Relaxed structures: HfZrVSe6

In HfZrVSe6, every Se atom was replaced by S or Te. Each began in the structure of HfZrVSe6, and the atoms and the lattice relaxed within its symmetry.

HfZrVSe6 (P3m1), spin-polarized, unstable to distortion according to a learned potential, relaxed in PBE+D3(BJ) (VASP):
{"group": "P3m1", "cell": {"a": 3.621, "c": 17.762}, "sites": [["Hf", "1a", 0, 0, 0.3285], ["Se", "1b", "1/3", "2/3", 0.0806], ["Se", "1b", "1/3", "2/3", 0.42], ["Se", "1b", "1/3", "2/3", 0.765], ["Se", "1c", "2/3", "1/3", 0.2369], ["Se", "1c", "2/3", "1/3", 0.5788], ["Se", "1c", "2/3", "1/3", 0.9186], ["V", "1a", 0, 0, 0.9997], ["Zr", "1a", 0, 0, 0.6718]]}

HfZrVS6 (P3m1), spin-polarized, unstable to distortion according to a learned potential, relaxed in PBE+D3(BJ) (VASP):
{"group": "P3m1", "cell": {"a": 3.505, "c": 16.829}, "sites": [["Hf", "1a", 0, 0, 0.3283], ["S", "1b", "1/3", "2/3", 0.0779], ["S", "1b", "1/3", "2/3", 0.4172], ["S", "1b", "1/3", "2/3", 0.7624], ["S", "1c", "2/3", "1/3", 0.2394], ["S", "1c", "2/3", "1/3", 0.5816], ["S", "1c", "2/3", "1/3", 0.9214], ["V", "1a", 0, 0, 0.9997], ["Zr", "1a", 0, 0, 0.672]]}

HfZrVS6 (P3m1), held on the lattice of HfZrVSe6, spin-polarized, relaxed in PBE+D3(BJ) (VASP):
{"group": "P3m1", "cell": {"a": 3.621, "c": 17.762}, "sites": [["Hf", "1a", 0, 0, 0.3274], ["S", "1b", "1/3", "2/3", 0.0707], ["S", "1b", "1/3", "2/3", 0.4092], ["S", "1b", "1/3", "2/3", 0.7566], ["S", "1c", "2/3", "1/3", 0.2456], ["S", "1c", "2/3", "1/3", 0.5903], ["S", "1c", "2/3", "1/3", 0.9275], ["V", "1a", 0, 0, 0.9991], ["Zr", "1a", 0, 0, 0.6735]]}
